La2Ni2GeSi (P-6m2)

The starting structure is a calculated one from the Open Quantum Materials Database.

Method
Structure relaxed by r2SCAN in our DFT code. Also run on that structure: the hybrid HSE06 (our DFT code). Relaxed separately: PBEsol (our DFT code) and the machine-learned potential MACE-MPA-0.

Computing times, on virtual CPUs of a shared AMD EPYC server
Method | k-points | One run
r2SCAN (our DFT code) | 12×12×5 | 81 s on 1 CPU
r2SCAN (VASP) | 12×12×5 | not given
PBEsol (our DFT code) | 12×12×5 | 44 s on 1 CPU
r2SCAN (our DFT code, second run) | 12×12×5 | 58 s on 1 CPU
HSE06 (our DFT code) | 11×11×5 | 48 s on 8 CPUs
HISS (our DFT code) | 11×11×5 | 61 s on 8 CPUs
MACE-MPA-0 | n/a | under 1 s on 1 CPU
One run is the wall time to compute the 6-atom cell from scratch, at fixed geometry with those k-points, plus any analysis of its bands, orbitals and charges, which differs between methods.

The properties listed below are for a state with no moment on Ni. HSE06 tends to make a metal's bands too wide and its moments too large, so a GGA is often nearer to measurement. The density of states is a broadened average over interpolated bands, and can be 20% or more from the value at the Fermi level itself.

Structure
data_La2Ni2GeSi
_symmetry_space_group_name_H-M 'P-6m2'
_symmetry_Int_Tables_number 187
_cell_length_a 4.083
_cell_length_b 4.083
_cell_length_c 8.698
_cell_angle_alpha 90
_cell_angle_beta 90
_cell_angle_gamma 120
loop_
_atom_site_label
_atom_site_fract_x
_atom_site_fract_y
_atom_site_fract_z
Si1 0.6667 0.3333 0
Ni1 0.3333 0.6667 0
Ni2 0.6667 0.3333 0.5
Ge1 0.3333 0.6667 0.5
La1 0 0 0.2471

Properties
Property | r2SCAN | HSE06 | PBEsol | MACE-MPA-0
Formation energy (eV/atom) | −0.737 | n/a | −0.717 | −0.719
Volume per atom (Å³) | 20.93 | n/a | 20.21 | 21.17
Bulk modulus (GPa) | n/a | n/a | 97 | 76
Density of states at E_F (states/eV per atom) | 0.92 | 0.58 | 0.95 | n/a
Shear modulus (GPa) | n/a | n/a | 29 | 22
Debye temperature from elasticity (K) | n/a | n/a | 253 | 225
Highest phonon at Γ (cm⁻¹) | n/a | n/a | 317 | 256

It has no band gap in r2SCAN. It has none in HSE06 or HISS either.

Stability
At 0 K, PBEsol finds no imaginary vibration at the zone centre.